Relaxed structures: Be2SnSiP4

Films of Be2SnSiP4 with (100) faces were cut to different thicknesses. Each has the bulk's composition, and bare surfaces. The in-plane lattice was held at the bulk's, and all atoms relaxed.

The (100) surface of Be2SnSiP4 (I-4), 5.2 Å film, relaxed in r2SCAN:
16
Lattice="5.2625 0 0 0 10.541 0 0 0 18.002" pbc="T T F"
P 0.6 6.34 6.753
P 4.277 4.807 7.006
Be 5.218 3.041 7.458
Be 2.386 5.58 7.894
Si 4.962 7.652 8.265
Sn 3.247 9.66 8.264
P 4.463 1.355 8.463
P 1.592 3.728 8.599
P 1.039 8.999 9.403
P 3.431 6.625 9.539
Si 2.932 2.381 9.737
Sn 4.646 4.389 9.738
Be 0.245 0.31 10.108
Be 2.676 8.312 10.544
P 3.617 10.078 10.997
P 2.031 1.07 11.249

The (100) surface of Be2SnSiP4 (I-4), 5.2 Å film, relaxed in PBEsol:
16
Lattice="5.2322 0 0 0 10.4897 0 0 0 18.002" pbc="T T F"
P 0.6 6.312 6.746
P 4.231 4.799 7.02
Be 5.171 3.029 7.441
Be 2.359 5.576 7.895
Si 4.941 7.595 8.29
Sn 3.229 9.6 8.277
P 4.468 1.339 8.459
P 1.588 3.71 8.557
P 1.029 8.955 9.445
P 3.38 6.584 9.543
Si 2.907 2.35 9.712
Sn 4.619 4.355 9.725
Be 0.257 0.331 10.107
Be 2.677 8.273 10.561
P 3.617 10.044 10.982
P 2.016 1.067 11.256

The (100) surface of Be2SnSiP4 (I-4), 5.2 Å film, relaxed in r2SCAN+rVV10:
16
Lattice="5.2484 0 0 0 10.5141 0 0 0 18.002" pbc="T T F"
P 0.601 6.333 6.751
P 4.265 4.799 7.004
Be 5.204 3.029 7.446
Be 2.379 5.571 7.893
Si 4.944 7.633 8.268
Sn 3.229 9.632 8.268
P 4.452 1.345 8.456
P 1.592 3.715 8.587
P 1.033 8.972 9.415
P 3.42 6.602 9.546
Si 2.929 2.376 9.734
Sn 4.643 4.375 9.734
Be 0.246 0.314 10.109
Be 2.669 8.286 10.556
P 3.608 10.056 10.998
P 2.023 1.076 11.251

The (100) surface of Be2SnSiP4 (I-4), 7.8 Å film, relaxed in r2SCAN:
24
Lattice="5.2625 0 0 0 10.541 0 0 0 20.6182" pbc="T T F"
P 4.436 4.608 6.717
P 0.768 6.07 6.746
Sn 3.161 9.983 7.446
Be 2.679 5.332 7.724
Si 5.205 7.808 7.888
Be 5.072 3.023 7.971
P 1.54 3.796 8.859
P 4.09 1.354 8.973
P 3.646 6.756 9.045
P 1.259 9.234 9.055
Be 0 0.07 10.309
Si 2.631 2.465 10.309
Sn 0 5.237 10.309
Be 2.631 8.062 10.309
P 1.173 1.354 11.646
P 1.616 6.756 11.573
P 4.004 9.234 11.563
P 3.723 3.796 11.759
Be 0.19 3.023 12.648
Si 0.058 7.808 12.73
Be 2.583 5.332 12.894
Sn 2.102 9.983 13.172
P 0.827 4.608 13.901
P 4.494 6.07 13.872

The (100) surface of Be2SnSiP4 (I-4), 7.8 Å film, relaxed in PBEsol:
24
Lattice="5.2322 0 0 0 10.4897 0 0 0 20.6182" pbc="T T F"
P 4.401 4.592 6.742
P 0.778 6.038 6.758
Sn 3.175 9.896 7.504
Be 2.652 5.315 7.736
Si 5.182 7.764 7.917
Be 5.03 3.019 7.992
P 1.54 3.781 8.845
P 4.081 1.349 8.981
P 3.604 6.718 9.054
P 1.244 9.2 9.09
Be 0 0.078 10.309
Si 2.616 2.455 10.309
Sn 0 5.202 10.309
Be 2.616 8.04 10.309
P 3.988 9.2 11.528
P 1.151 1.349 11.638
P 1.628 6.718 11.564
P 3.692 3.781 11.773
Be 0.203 3.019 12.627
Si 0.05 7.764 12.701
Be 2.58 5.315 12.882
Sn 2.057 9.896 13.114
P 0.831 4.592 13.876
P 4.454 6.038 13.86

The (100) surface of Be2SnSiP4 (I-4), 7.8 Å film, relaxed in r2SCAN+rVV10:
24
Lattice="5.2484 0 0 0 10.5141 0 0 0 20.6182" pbc="T T F"
P 4.424 4.597 6.714
P 0.769 6.06 6.747
Sn 3.149 9.956 7.447
Be 2.671 5.32 7.723
Si 5.186 7.795 7.889
Be 5.06 3.01 7.965
P 1.536 3.785 8.859
P 4.08 1.348 8.971
P 3.634 6.736 9.047
P 1.256 9.212 9.061
Be 0 0.07 10.309
Si 2.624 2.456 10.309
Sn 0 5.222 10.309
Be 2.624 8.042 10.309
P 1.168 1.348 11.647
P 1.614 6.736 11.571
P 3.992 9.212 11.558
P 3.712 3.785 11.759
Be 0.188 3.01 12.653
Si 0.062 7.795 12.729
Be 2.578 5.32 12.895
Sn 2.099 9.956 13.171
P 0.824 4.597 13.904
P 4.48 6.06 13.871

The (100) surface of Be2SnSiP4 (I-4), 10.5 Å film, relaxed in r2SCAN:
32
Lattice="5.2625 0 0 0 10.541 0 0 0 23.2344" pbc="T T F"
P 4.433 4.607 6.719
P 0.698 6.092 6.853
Sn 3.061 10.028 7.32
Be 2.667 5.366 7.695
Si 5.092 7.883 7.893
Be 5.122 3.001 7.953
P 4.108 1.349 8.919
P 1.551 3.868 8.859
P 3.569 6.737 9.076
P 1.307 9.148 9.062
Be 0.065 10.536 10.192
Si 2.73 2.559 10.281
Sn 5.222 5.27 10.299
Be 2.511 7.94 10.445
P 1.21 1.366 11.434
P 4.055 9.121 11.431
P 3.839 3.851 11.803
P 1.422 6.636 11.801
Be 0.12 2.669 12.789
Sn 2.672 -0.001 12.935
Be 2.566 5.265 13.043
Si 5.164 7.83 12.954
P 4.325 1.467 14.158
P 1.324 3.878 14.172
P 3.785 6.619 14.315
P 1.081 9.138 14.376
Si 2.802 2.612 15.342
Be 2.772 8.271 15.282
Be 5.227 0.095 15.54
Sn 4.833 4.757 15.915
P 1.933 0.821 16.381
P 3.46 9.877 16.516

The (100) surface of Be2SnSiP4 (I-4), 10.5 Å film, relaxed in PBEsol:
32
Lattice="5.2322 0 0 0 10.4897 0 0 0 23.2344" pbc="T T F"
P 4.39 4.604 6.807
P 0.694 6.084 6.863
Sn 3.065 9.956 7.364
Be 2.611 5.366 7.713
Si 5.045 7.87 7.928
Be 5.087 2.981 7.994
P 4.107 1.325 8.944
P 1.557 3.843 8.853
P 3.52 6.714 9.096
P 1.305 9.105 9.102
Be 0.058 10.473 10.214
Si 2.719 2.535 10.287
Sn 5.186 5.235 10.284
Be 2.482 7.903 10.474
P 1.193 1.346 11.435
P 4.032 9.069 11.416
P 3.816 3.824 11.818
P 1.423 6.59 11.799
Be 0.134 2.658 12.76
Si 5.129 7.779 12.948
Be 2.559 5.228 13.02
Sn 2.662 10.48 12.95
P 4.328 1.469 14.138
P 1.311 3.86 14.132
P 3.741 6.57 14.29
P 1.059 9.087 14.381
Be 2.761 8.226 15.241
Si 2.803 2.625 15.306
Be 0.005 0.122 15.521
Sn 4.783 4.711 15.871
P 1.922 0.839 16.372
P 3.458 9.849 16.428

The (100) surface of Be2SnSiP4 (I-4), 10.5 Å film, relaxed in r2SCAN+rVV10:
32
Lattice="5.2484 0 0 0 10.5141 0 0 0 23.2344" pbc="T T F"
P 4.42 4.597 6.726
P 0.695 6.083 6.856
Sn 3.043 10.005 7.318
Be 2.654 5.356 7.695
Si 5.069 7.875 7.895
Be 5.111 2.985 7.952
P 4.098 1.338 8.921
P 1.548 3.856 8.86
P 3.555 6.72 9.081
P 1.304 9.125 9.069
Be 0.063 10.506 10.195
Si 2.725 2.549 10.282
Sn 5.209 5.256 10.298
Be 2.501 7.919 10.45
P 1.204 1.36 11.433
P 4.044 9.097 11.431
P 3.829 3.84 11.804
P 1.42 6.617 11.801
Be 0.123 2.662 12.784
Sn 2.663 10.513 12.936
Be 2.561 5.249 13.039
Si 5.148 7.806 12.953
P 4.318 1.463 14.154
P 1.32 3.868 14.166
P 3.774 6.595 14.314
P 1.076 9.113 14.375
Si 2.804 2.618 15.339
Be 2.762 8.242 15.283
Be 5.219 0.099 15.539
Sn 4.829 4.748 15.916
P 1.929 0.826 16.379
P 3.453 9.854 16.508

The (100) surface of Be2SnSiP4 (I-4), 13.1 Å film, relaxed in r2SCAN:
40
Lattice="5.2625 0 0 0 10.541 0 0 0 25.8506" pbc="T T F"
P 4.439 4.603 6.691
P 0.714 6.078 6.861
Sn 3.068 10.025 7.305
Be 2.688 5.359 7.694
Si 5.121 7.874 7.891
Be 5.101 3.013 7.953
P 4.074 1.352 8.91
P 1.544 3.871 8.852
P 3.591 6.739 9.073
P 1.32 9.166 9.056
Be 0.057 0.022 10.175
Si 2.688 2.547 10.283
Sn 5.235 5.269 10.304
Be 2.562 7.962 10.433
P 4.086 9.187 11.428
P 1.154 1.376 11.463
P 3.855 3.803 11.777
P 1.458 6.658 11.768
Sn 2.631 0.006 12.925
Be 0 2.591 12.925
Be 2.631 5.213 12.925
Si 0 7.929 12.925
P 1.407 3.803 14.073
P 3.805 6.658 14.083
P 4.109 1.376 14.388
P 1.176 9.187 14.423
Be 2.7 7.962 15.418
Sn 0.027 5.269 15.546
Si 2.574 2.547 15.568
Be 5.206 0.022 15.675
P 1.671 6.739 16.778
P 3.942 9.166 16.795
P 1.189 1.352 16.941
P 3.718 3.871 16.998
Be 0.161 3.013 17.898
Si 0.141 7.874 17.959
Be 2.574 5.359 18.157
Sn 2.194 10.025 18.546
P 4.548 6.078 18.989
P 0.823 4.603 19.16

The (100) surface of Be2SnSiP4 (I-4), 13.1 Å film, relaxed in PBEsol:
40
Lattice="5.2322 0 0 0 10.4897 0 0 0 25.8506" pbc="T T F"
P 4.402 4.596 6.753
P 0.719 6.062 6.883
Sn 3.097 9.937 7.379
Be 2.648 5.355 7.713
Si 5.087 7.85 7.938
Be 5.063 3.007 7.994
P 4.068 1.343 8.94
P 1.551 3.852 8.85
P 3.548 6.709 9.097
P 1.319 9.123 9.109
Be 0.054 0.023 10.194
Si 2.671 2.535 10.3
Sn 5.205 5.237 10.301
Be 2.544 7.922 10.468
P 4.071 9.137 11.417
P 1.125 1.374 11.472
P 3.834 3.78 11.799
P 1.464 6.614 11.78
Sn 2.616 0.005 12.925
Be 0 2.575 12.925
Be 2.616 5.176 12.925
Si 0 7.883 12.925
P 1.398 3.78 14.052
P 3.768 6.614 14.071
P 4.107 1.374 14.379
P 1.161 9.137 14.433
Be 2.688 7.922 15.383
Sn 0.028 5.237 15.549
Si 2.561 2.535 15.551
Be 5.178 0.023 15.657
P 3.913 9.123 16.742
P 1.684 6.709 16.753
P 1.164 1.343 16.91
P 3.682 3.852 17.001
Be 0.169 3.007 17.856
Si 0.145 7.85 17.913
Be 2.584 5.355 18.138
Sn 2.135 9.937 18.472
P 4.514 6.062 18.968
P 0.83 4.596 19.097

The (100) surface of Be2SnSiP4 (I-4), 13.1 Å film, relaxed in r2SCAN+rVV10:
40
Lattice="5.2484 0 0 0 10.5141 0 0 0 25.8506" pbc="T T F"
P 4.427 4.593 6.698
P 0.711 6.07 6.87
Sn 3.049 10.003 7.304
Be 2.676 5.349 7.696
Si 5.098 7.868 7.896
Be 5.089 2.998 7.954
P 4.063 1.342 8.913
P 1.542 3.859 8.855
P 3.577 6.722 9.078
P 1.319 9.143 9.065
Be 0.057 0.021 10.179
Si 2.682 2.538 10.287
Sn 5.222 5.256 10.306
Be 2.554 7.942 10.44
P 4.077 9.163 11.428
P 1.147 1.372 11.466
P 3.845 3.792 11.779
P 1.456 6.637 11.772
Sn 2.624 0.004 12.925
Be 0 2.583 12.925
Be 2.624 5.196 12.925
Si 0 7.907 12.925
P 1.403 3.792 14.071
P 3.792 6.637 14.079
P 4.101 1.372 14.385
P 1.172 9.163 14.422
Be 2.695 7.942 15.41
Sn 0.027 5.256 15.545
Si 2.566 2.538 15.564
Be 5.192 0.021 15.671
P 1.671 6.722 16.773
P 3.929 9.143 16.786
P 1.186 1.342 16.938
P 3.707 3.859 16.995
Be 0.159 2.998 17.897
Si 0.15 7.868 17.954
Be 2.572 5.349 18.155
Sn 2.199 10.003 18.547
P 4.538 6.07 18.98
P 0.822 4.593 19.152
